Crystal record: CuCrTe2 (P-3m1)

The starting structure is that of CrTe (P6_3/mmc), with half of the Cr replaced by Cu in one ordered arrangement.

How was it computed?
We optimised the atoms and lattice with plane-wave PBEsol in Quantum ESPRESSO, keeping the symmetry. For comparison we relaxed it with the machine-learned potential PET-OMat-S.

Computing times, on virtual CPUs of a shared Intel Xeon server
Method | k-points | One run
PBEsol (Quantum ESPRESSO) | 11×11×7 | 2 min on 8 CPUs
rSCAN (VASP) | 11×11×7 | not given
HSE03 (VASP) | 6×6×4 | not given
PET-OMat-S | n/a | under 1 s on 1 CPU
One run is the wall time to compute the 4-atom cell from scratch, at fixed geometry with those k-points, plus any analysis of its bands, orbitals and charges, which differs between methods.

The Fermi velocity is from interpolated bands, which at times puts it 10 to 20% too low. The density of states is a broadened average over interpolated bands, and can be 20% or more from the value at the Fermi level itself. Bulk CuCrTe2 was computed with parallel spins. At its relaxed geometry under PBEsol, the lower of two antiparallel starts ends within 15 meV per magnetic atom, so the true order is left open.

What does the calculation predict?
Property | PBEsol | PET-OMat-S
Formation energy (eV/atom) | −0.028 | −0.086
Spin moment per atom (μB) | 0.78 | n/a
Volume per atom (Å³) | 20.55 | 21.58
Bulk modulus (GPa) | n/a | 65
Density of states at E_F (states/eV per atom) | 0.32 | n/a
Mean Fermi velocity (10⁵ m/s) | 4.2 | n/a

It has no band gap in PBEsol, and the states at the Fermi level are mainly Cr d and Te p.

What is known of its stability?
At 0 K, PET-OMat-S finds no imaginary vibration in a supercell of 32 atoms.

Where are the atoms?
Trigonal, P-3m1 (No. 164), with a = 4.089 Å, c = 5.676 Å
Cr 1a (0, 0, 0)
Cu 1b (0, 0, 1/2)
Te 2d (2/3, 1/3, 0.246)